Relaxed structures: TaCl2I2

In TaCl2I2, every Ta atom was replaced by V or Nb. Each began in the structure of TaCl2I2, and the atoms and the lattice relaxed within its symmetry.

VCl2I2 (Cmmm), spin-polarized, relaxed in r2SCAN+D3(BJ) (VASP):
{"group": "Cmmm", "cell": {"a": 7.97, "b": 9.214, "c": 3.927}, "sites": [["Cl", "4h", 0.2228, 0.5, 0.5], ["I", "4i", 0, 0.2105, 0], ["V", "2d", 0, 0, 0.5]]}

VCl2I2 (Cmmm), spin-polarized, relaxed in rev-vdW-DF2 (VASP):
{"group": "Cmmm", "cell": {"a": 7.911, "b": 9.08, "c": 3.922}, "sites": [["Cl", "4h", 0.2199, 0.5, 0.5], ["I", "4i", 0, 0.2137, 0], ["V", "2d", 0, 0, 0.5]]}

NbCl2I2 (Immm), relaxed in rev-vdW-DF2 (VASP):
{"group": "Immm", "cell": {"a": 7.565, "b": 8.143, "c": 9.66}, "sites": [["Cl", "8n", 0.2304, 0.2148, 0.5], ["I", "4i", 0, 0, 0.1981], ["I", "4j", 0, 0.5, 0.266], ["Nb", "4e", 0.2096, 0.5, 0.5]]}

VCl2I2 (Cmmm), held on the lattice of TaCl2I2, spin-polarized, relaxed in r2SCAN+D3(BJ) (VASP):
{"group": "Cmmm", "cell": {"a": 8.206, "b": 9.848, "c": 3.756}, "sites": [["Cl", "4h", 0.2302, 0.5, 0.5], ["I", "4i", 0, 0.2038, 0], ["V", "2d", 0, 0, 0.5]]}

VCl2I2 (started in Cmmm), held on the lattice of TaCl2I2, spin-polarized, relaxed in rev-vdW-DF2 (VASP):
{"group": "Immm", "cell": {"a": 7.512, "b": 8.165, "c": 9.751}, "sites": [["Cl", "8n", 0.2499, 0.2279, 0.5], ["I", "4i", 0, 0, 0.2061], ["I", "4j", 0, 0.5, 0.2938], ["V", "4e", 0.2499, 0.5, 0.5]]}
